Relaxed structures: Li5Mg

Films of Li5Mg with (11-20) faces were cut to different thicknesses. Each has the bulk's composition, and bare surfaces. The in-plane lattice was held at the bulk's, and all atoms relaxed.

Li5Mg (P-6m2), relaxed in PBEsol (Quantum ESPRESSO):
{"group": "P-6m2", "cell": {"a": 3.078, "c": 15.076}, "sites": [["Li", "1f", "2/3", "1/3", 0.5], ["Li", "2g", 0, 0, 0.334], ["Li", "2i", "2/3", "1/3", 0.1683], ["Mg", "1a", 0, 0, 0]]}

The (11-20) surface of Li5Mg (P-6m2), 4.6 Å film, relaxed in PBEsol (Quantum ESPRESSO):
18
Lattice="15.0766 0 0 0 5.3307 0 0 0 16.073" pbc="T T F"
Li 5.056 2.212 6.426
Li 10.021 2.212 6.426
Li 7.538 4.88 6.415
Mg 0 2.295 6.546
Li 2.518 4.862 6.45
Li 12.558 4.862 6.45
Li 2.579 2.191 8.037
Li 7.538 2.216 8.037
Li 12.497 2.191 8.037
Li 5.069 4.88 8.037
Li 10.007 4.88 8.037
Mg 0 4.965 8.037
Mg 0 2.295 9.527
Li 5.056 2.212 9.647
Li 10.021 2.212 9.647
Li 2.518 4.862 9.623
Li 12.558 4.862 9.623
Li 7.538 4.88 9.658

The (11-20) surface of Li5Mg (P-6m2), 6.1 Å film, relaxed in PBEsol (Quantum ESPRESSO):
24
Lattice="15.0766 0 0 0 5.3307 0 0 0 17.6095" pbc="T T F"
Li 2.493 4.798 6.341
Li 12.583 4.798 6.341
Li 5.066 2.197 6.406
Li 10.01 2.197 6.406
Li 7.538 4.832 6.419
Mg 0 2.517 6.474
Mg 0 5.189 7.987
Li 2.521 2.099 8.056
Li 12.555 2.099 8.056
Li 7.538 2.155 8.083
Li 5.028 4.882 8.076
Li 10.049 4.882 8.076
Li 5.028 2.217 9.534
Li 10.049 2.217 9.534
Li 7.538 4.821 9.526
Mg 0 2.524 9.623
Li 2.521 4.764 9.554
Li 12.555 4.764 9.554
Mg 0 5.182 11.136
Li 7.538 2.167 11.19
Li 5.066 4.863 11.204
Li 10.01 4.863 11.204
Li 2.493 2.133 11.269
Li 12.583 2.133 11.269

The (11-20) surface of Li5Mg (P-6m2), 7.7 Å film, relaxed in PBEsol (Quantum ESPRESSO):
30
Lattice="15.0766 0 0 0 5.3307 0 0 0 19.146" pbc="T T F"
Li 2.414 4.801 6.242
Li 12.663 4.801 6.242
Li 5.03 2.214 6.343
Li 10.047 2.214 6.343
Mg 0 2.52 6.401
Li 7.538 4.828 6.398
Li 2.527 2.073 7.973
Li 7.538 2.144 8.011
Li 12.55 2.073 7.973
Li 4.971 4.896 7.998
Li 10.105 4.896 7.998
Mg 0 5.212 7.958
Li 5.027 2.234 9.573
Li 10.05 2.234 9.573
Mg 0 2.556 9.573
Li 2.471 4.722 9.573
Li 12.605 4.722 9.573
Li 7.538 4.805 9.573
Li 7.538 2.144 11.135
Li 4.971 4.896 11.148
Li 10.105 4.896 11.148
Li 2.527 2.073 11.173
Li 12.55 2.073 11.173
Mg 0 5.212 11.188
Mg 0 2.52 12.745
Li 7.538 4.828 12.748
Li 5.03 2.214 12.803
Li 10.047 2.214 12.803
Li 2.414 4.801 12.904
Li 12.663 4.801 12.904

The (11-20) surface of Li5Mg (P-6m2), 9.2 Å film, relaxed in PBEsol (Quantum ESPRESSO):
36
Lattice="15.0766 0 0 0 5.3307 0 0 0 20.6825" pbc="T T F"
Li 2.471 4.712 6.328
Li 12.606 4.712 6.328
Li 5.043 2.316 6.389
Li 10.034 2.316 6.389
Li 7.538 4.745 6.379
Mg 0 2.645 6.506
Mg 0 0.004 7.99
Li 2.518 1.933 8.029
Li 12.558 1.933 8.029
Li 7.538 2.002 8.044
Li 5.019 5.045 8.036
Li 10.058 5.045 8.036
Li 5.013 2.395 9.544
Li 10.064 2.395 9.544
Li 2.501 4.553 9.521
Li 12.575 4.553 9.521
Mg 0 2.696 9.605
Li 7.538 4.639 9.55
Mg 0 0.03 11.077
Li 7.538 1.974 11.132
Li 5.013 5.06 11.139
Li 10.064 5.06 11.139
Li 2.501 1.887 11.162
Li 12.575 1.887 11.162
Li 5.019 2.379 12.647
Li 10.058 2.379 12.647
Li 7.538 4.668 12.638
Mg 0 2.669 12.693
Li 2.518 4.598 12.653
Li 12.558 4.598 12.653
Mg 0 5.31 14.177
Li 7.538 2.079 14.303
Li 5.043 4.982 14.293
Li 10.034 4.982 14.293
Li 2.471 2.047 14.355
Li 12.606 2.047 14.355
